Computed properties of RuCu3 (Pmmm)

This crystal was built from PtCu3 (Pmmm; itself made from Cu by substitution) by replacing Pt by Ru.

Method
Structure relaxed by PBE in the program Quantum ESPRESSO. Relaxed separately: the machine-learned potential PET-OMat-S and WC (GPAW).

Computing times, on virtual CPUs of a shared server
Method | k-points | One run
PBE (Quantum ESPRESSO) | 13×10×7 | not given
WC (GPAW) | 13×10×7 | 2.6 min on 2 CPUs
MS2 (GPAW) | 13×10×7 | 1.9 min on 8 CPUs
PET-OMat-S | n/a | under 1 s on 1 CPU
One run is the wall time to compute the 4-atom cell from scratch, at fixed geometry with those k-points, plus any analysis of its bands, orbitals and charges, which differs between methods.

The density of states is a broadened average over interpolated bands, and can be 20% or more from the value at the Fermi level itself. The Fermi velocity is from interpolated bands, which at times puts it 10 to 20% too low.

Properties
Formation energy (eV/atom): PBE gives 0.211, PET-OMat-S gives 0.214
Volume per atom (Å³): PBE gives 12.53, PET-OMat-S gives 12.49, WC gives 12.14
Bulk modulus (GPa): PET-OMat-S gives 166
Density of states at E_F (states/eV per atom): PBE gives 0.72, WC gives 0.69
Mean Fermi velocity (10⁵ m/s): PBE gives 4.0, WC gives 4.1

It has no band gap in PBE, and the states at the Fermi level are mainly Ru d and Cu d.

Stability
At 0 K, PET-OMat-S finds no imaginary vibration in a supercell of 64 atoms. In PBE it is unstable against its elements.

Structure
The crystal is orthorhombic, Pmmm (No. 47), with a = 2.512 Å, b = 3.759 Å, c = 5.307 Å. Its sites are Cu 2t (1/2, 1/2, 0.256), 1c (0, 0, 1/2); Ru 1a (0, 0, 0).